P2SSe2 (R-3m)

P2SSe2 was modelled from As2SSe2 (R-3m) by replacing As by P.

HSE06+D3: hybrid DFT (VASP), gave the structure
r2SCAN+D3(BJ): meta-GGA DFT (our DFT code), relaxed for itself
MACE-MPA-0+D3(BJ): machine-learned potential, relaxed for itself

Computing times, on virtual CPUs of a shared AMD EPYC server
Method | k-points | One run
HSE06+D3 (VASP) | 4×4×4 | not given
r2SCAN+D3(BJ) (our DFT code) | 10×10×10 | 46 s on 1 CPU
M06-SX (VASP) | 6×6×6 | not given
MACE-MPA-0+D3(BJ) | n/a | under 1 s on 1 CPU
One run is the wall time to compute the 5-atom cell from scratch, at fixed geometry with those k-points, plus any analysis of its bands, orbitals and charges, which differs between methods. Semilocal runs correct the energies, forces and stresses of HSE06+D3 (VASP) for a coarse k-mesh, and a single run's time leaves them out.

A machine-learned potential finds that this structure, once disturbed, distorts and gains at least 16 meV per atom. The formation energy's elemental references include orthorhombic P and the S8 molecule. HSE06+D3 (VASP): In tests on layered crystals, this functional mostly had a layer's own lattice within 1%, but put the layers 2 to 3% too far apart. The HSE06+D3 k-mesh is coarse, which can put its gap about 0.05 eV off.

The crystal is trigonal (R-3m). Its primitive cell in JSON:
{"lattice_angstrom": [[3.5244, 0.0, 0.0], [-1.7622, -3.0523, 0.0], [0.0, 2.0348, -9.066]], "species": ["S", "P", "P", "Se", "Se"], "fractional": [[0.0, 0.0, 0.0], [0.6109, 0.2217, 0.8326], [0.3891, 0.7783, 0.1674], [0.7741, 0.5483, 0.3224], [0.2259, 0.4517, 0.6776]]}

At 0 K, rVV10 in our DFT code finds it unstable, with imaginary vibration at the zone centre (down to 90i cm⁻¹), though local-orbital LDA in the program SIESTA finds no imaginary vibration at the zone centre. In r2SCAN+D3(BJ) it is unstable against its elements.

Property | HSE06+D3 | r2SCAN+D3(BJ) | MACE-MPA-0+D3(BJ)
Band gap (eV) | 0.58 | 0.30 | n/a
Formation energy (eV/atom) | n/a | 0.041 | 0.057
Volume per atom (Å³) | 19.51 | 19.75 | 19.83
Harmonic-mean electron mass (m_e) | n/a | 0.128 | n/a

Local-orbital LDA in the program SIESTA disagrees on the formation energy, giving −0.116 eV/atom. r2SCAN+D4 in our DFT code has no result, as its electronic state failed the program's own checks.